Crystal record: FeRuGa6 (Pmn21)

FeRuGa6 was modelled from FeGa3 (P42/mnm) by replacing 50% of the Fe by Ru in an ordered pattern.

How was it computed?
Structure relaxed by HSE06 in our DFT code. Relaxed separately: r2SCAN (our DFT code) and the machine-learned potential PET-OMat-S+D3(BJ).

Computing times, on virtual CPUs of a shared AMD EPYC server
Method | k-points | One run
HSE06 (our DFT code) | 3×3×3 | 83 s on 2 CPUs
r2SCAN (our DFT code) | 4×4×4 | 99 s on 1 CPU
r2SCAN+rVV10 (our DFT code) | 4×4×4 | 43 s on 2 CPUs
HLE17 (VASP) | 4×4×4 | not given
B3LYP (our DFT code) | 3×3×3 | 86 s on 2 CPUs
PET-OMat-S+D3(BJ) | n/a | under 1 s on 1 CPU
PBEsol+DMFT (w2dynamics) | 6×6×6 | not given
One run is the wall time to compute the 16-atom cell from scratch, at fixed geometry with those k-points, plus any analysis of its bands, orbitals and charges, which differs between methods. Semilocal runs correct the energies, forces and stresses of HSE06 (our DFT code) and B3LYP (our DFT code) for a coarse k-mesh, and a single run's time leaves them out. DMFT's k-points and times are for primitive cells, which can have fewer atoms, and one run covers its bands and all the iterations of its loop.

The properties listed below are for a state with no moment on Fe. The HSE06 k-mesh is coarse, which can put its gap about 0.05 eV off.

Where are the atoms?
data_FeRuGa6
_symmetry_space_group_name_H-M 'Pmn21'
_symmetry_Int_Tables_number 31
_cell_length_a 6.594
_cell_length_b 6.323
_cell_length_c 6.33
_cell_angle_alpha 90
_cell_angle_beta 90
_cell_angle_gamma 90
loop_
_atom_site_label
_atom_site_fract_x
_atom_site_fract_y
_atom_site_fract_z
Fe1 0 0.5896 0.8431
Ru1 0 0.905 0.159
Ga1 0 0.2525 0.9905
Ga2 0 0.7424 0.5075
Ga3 0.2373 0.5869 0.1552
Ga4 0.2645 0.105 0.3447

What is known of its stability?
At 0 K, HSE06 finds no imaginary vibration at the zone centre. Its HSE06 energy of mixing from FeGa3 and RuGa3 in the P42/mnm structure is +5 meV/atom.

What does the calculation predict?
Property | HSE06 | r2SCAN | PET-OMat-S+D3(BJ)
Band gap (eV) | 0.80 | 0.52 | n/a
Formation energy (eV/atom) | −0.229 | −0.246 | −0.286
Volume per atom (Å³) | 16.49 | 16.54 | 16.58
Bulk modulus (GPa) | n/a | n/a | 111
Harmonic-mean electron mass (m_e) | n/a | 0.818 | n/a
Harmonic-mean hole mass (m_e) | n/a | 0.89 | n/a

In HSE06 the gap is indirect. The hybrid B3LYP in our DFT code disagrees on the band gap, giving 1.42 eV. HLE17 in the program VASP disagrees on the harmonic-mean hole mass, giving 0.36 m_e. Dynamical mean-field theory (PBEsol+DMFT in w2dynamics; U = 6.6 eV and J = 0.82 eV on Fe d; U = 4.7 eV and J = 0.62 eV on Ru d) describes the paramagnet at 600 K. Such results depend on U and J, and a gap is typically 0.6 eV off. The paramagnet is an insulator, whose states are 61% Fe and Ru d just below the gap and 51% just above. It has a gap of about 0.3 eV and no large unscreened d moment.